Ge3HfTi2O9 (P4mm)

Ge3HfTi2O9 was derived from Pb3ZrTi2O9 (P4mm; itself made from PbTiO3 by substitution) by replacing Zr by Hf, then replacing Pb by Ge.

The geometry is from PBE (our DFT code, 420 eV cutoff) under symmetry constraints. Single-point runs followed with r2SCAN (VASP). Values from the machine-learned potential SevenNet-0 follow a separate relaxation.

Computing times, on virtual CPUs of a shared Intel Xeon (Granite Rapids) server
Method | k-points | One run
PBE (our DFT code) | 7×7×2 | 84 s on 1 CPU
r2SCAN (VASP) | 7×7×2 | not given
SevenNet-0 | n/a | under 1 s on 1 CPU
One run is the wall time to compute the 15-atom cell from scratch, at fixed geometry with those k-points, plus any analysis of its bands, orbitals and charges, which differs between methods.

A machine-learned potential finds that this structure, once disturbed, distorts and gains at least 94 meV per atom.

Band gap (eV): PBE gives 1.52, r2SCAN gives 1.76
Formation energy (eV/atom): PBE gives −2.197, SevenNet-0 gives −2.259
Volume per atom (Å³): PBE gives 13.50, SevenNet-0 gives 13.03
Harmonic-mean electron mass (m_e): PBE gives 0.663, r2SCAN gives 0.656
Harmonic-mean hole mass (m_e): PBE gives 0.80, r2SCAN gives 0.80
Highest TO phonon at Γ (cm⁻¹): PBE gives 922, SevenNet-0 gives 971

In PBE the gap is indirect; the valence edge is mainly O p and Ge s. In VASP, PBE gives a harmonic-mean electron mass of 1.231 m_e. Local-orbital RPBE in the program SIESTA disagrees on the harmonic-mean electron mass, giving 1.261 m_e.

At 0 K, PBE finds it unstable, with imaginary vibration at the zone centre (down to 150i cm⁻¹).

The crystal is tetragonal (P4mm). Its primitive cell in POSCAR format:
Ge3HfTi2O9
1.0
3.8194 0 0
0 3.8194 0
0 0 13.8765
O Ti Hf Ge
9 2 1 3
Direct
0 0.5 0.1453
0.5 0 0.1453
0.5 0.5 0.3372
0 0.5 0.4943
0.5 0 0.4943
0.5 0.5 0.6581
0 0.5 0.8171
0.5 0 0.8171
0.5 0.5 0.9815
0.5 0.5 0.5349
0.5 0.5 0.8584
0.5 0.5 0.2025
0 0 0.0592
0 0 0.4116
0 0 0.7335